Computed properties of BaSrPdO2Se (I4/mmm)

This crystal was modelled from Ba2CuO2Se (P4/mmm) by replacing 50% of the Ba by Sr in an ordered pattern, then replacing Cu by Pd.

Structure relaxed by r2SCAN in our DFT code. Relaxed separately: the hybrid HSE06 (our DFT code) and PBEsol (our DFT code).

Computing times, on virtual CPUs of a shared AMD EPYC server
Method | k-points | One run
r2SCAN (our DFT code) | 6×6×6 | 89 s on 1 CPU
PBEsol (our DFT code) | 6×6×6 | 45 s on 1 CPU
LAK (VASP) | 6×6×6 | not given
HSE06 (our DFT code) | 6×6×6 | 52 s on 8 CPUs
PBEsol+DMFT (w2dynamics) | 6×6×6 | not given
One run is the wall time to compute the 12-atom cell from scratch, at fixed geometry with those k-points, plus any analysis of its bands, orbitals and charges, which differs between methods. DMFT's k-points and times are for primitive cells, which can have fewer atoms, and one run covers its bands and all the iterations of its loop.

A machine-learned potential finds that this structure, once disturbed, distorts and gains at least 14 meV per atom. HSE06 tends to make a metal's bands too wide and its moments too large, so a GGA is often nearer to measurement. The density of states is a broadened average over interpolated bands, and can be 20% or more from the value at the Fermi level itself.

The crystal is tetragonal (I4/mmm). Its primitive cell in POSCAR format:
BaSrPdO2Se
1.0
-5.7762 0 0
0 -5.7762 0
2.8881 2.8881 7.243
O Pd Se Sr Ba
4 2 2 2 2
Direct
0.25 0.75 0
0.75 0.25 0
0.75 0.75 0
0.25 0.25 0
0 0.5 0
0.5 0 0
0.25 0.75 0.5
0.75 0.25 0.5
0.1157 0.1157 0.2315
0.3843 0.3843 0.7685
0.6268 0.6268 0.2535
0.8732 0.8732 0.7465

Property | Method and value
Formation energy (eV/atom) | r2SCAN gives −1.939, HSE06 gives −1.830, PBEsol gives −1.759
Volume per atom (Å³) | r2SCAN gives 20.14, HSE06 gives 20.01, PBEsol gives 19.45
Bulk modulus (GPa) | HSE06 gives 73, PBEsol gives 72
Density of states within 0.4 eV of E_F (states/eV per atom) | r2SCAN gives 0.66, HSE06 gives 0.18, PBEsol gives 0.66
Shear modulus (GPa) | HSE06 gives 37, PBEsol gives 32
Debye temperature from elasticity (K) | HSE06 gives 299, PBEsol gives 279

It has no band gap in r2SCAN, and the states at the Fermi level are mainly Pd d and O p. It has none in HSE06 either. Dynamical mean-field theory (PBEsol+DMFT in w2dynamics; U = 5.2 eV and J = 0.7 eV on Pd d; a static U of 8 eV on O p and 3 eV on Se p) describes the paramagnet at 600 K. Such results depend on U and J, and some true Mott insulators stay metals. The paramagnet is a Fermi liquid. It has a mass enhancement of 1.0 and no large unscreened d moment.

At 0 K, r2SCAN finds it unstable, with imaginary vibration at the zone centre (down to 89i cm⁻¹).